Crystal record: Sr4Ni8GaSiGe2 (Pm)

This crystal was built from SrNi2Ge (Pmmn) by making a 2 + 2 superlattice of Ge and Ga (100) planes (on the ordered crystal's own axes), then replacing 50% of the Ga by Si in an ordered pattern.

r2SCAN: meta-GGA DFT (VASP), gave the structure
PET-OMat-S: machine-learned potential, relaxed for itself
BEEF-vdW: plane-wave DFT (VASP), at the r2SCAN geometry

Computing times, on virtual CPUs of a shared Intel Xeon server
Method | k-points | One run
r2SCAN (VASP) | 6×5×4 | 6 min on 16 CPUs
BEEF-vdW (VASP) | 6×5×4 | 8.3 min on 4 CPUs
PET-OMat-S | n/a | under 1 s on 1 CPU
One run is the wall time to compute the 16-atom cell from scratch, at fixed geometry with those k-points, plus any analysis of its bands, orbitals and charges, which differs between methods.

The properties listed below are for a state with no moment on Ni. BEEF-vdW is a GGA with nonlocal correlation for dispersion forces, fitted with surface chemistry in mind. The density of states is a broadened average over interpolated bands, and can be 20% or more from the value at the Fermi level itself.

The crystal is monoclinic (Pm). Its primitive cell in extended XYZ format, in Å:
16
Lattice="0 -5.6796 0.0009 -6.5709 0 0 0 0.0012 -8.1201" pbc="T T T"
Ni -4.535 -2.275 -6.101
Ni -4.517 -2.28 -2.016
Ni -5.367 -3.439 -8.086
Ni -5.367 -3.407 -4.094
Ni -2.036 -2.275 -6.101
Ni -2.054 -2.28 -2.016
Ni -1.204 -3.439 -8.086
Ni -1.204 -3.407 -4.094
Si 0 -3.393 -6.088
Ge 0 -3.498 -2.032
Ge -3.285 -2.216 -8.115
Ga -3.285 -2.171 -4.062
Sr -3.285 -4.982 -6.089
Sr -3.285 -4.993 -2.029
Sr 0 -0.693 -8.118
Sr 0 -0.678 -4.066

Property | Method and value
Formation energy (eV/atom) | r2SCAN gives −0.436, PET-OMat-S gives −0.408
Volume per atom (Å³) | r2SCAN gives 18.94, PET-OMat-S gives 19.21
Bulk modulus (GPa) | PET-OMat-S gives 61
Density of states within 0.4 eV of E_F (states/eV per atom) | r2SCAN gives 0.43, BEEF-vdW gives 0.48

It has no band gap in r2SCAN.

At 0 K, PET-OMat-S finds no imaginary vibration in a supercell of 64 atoms.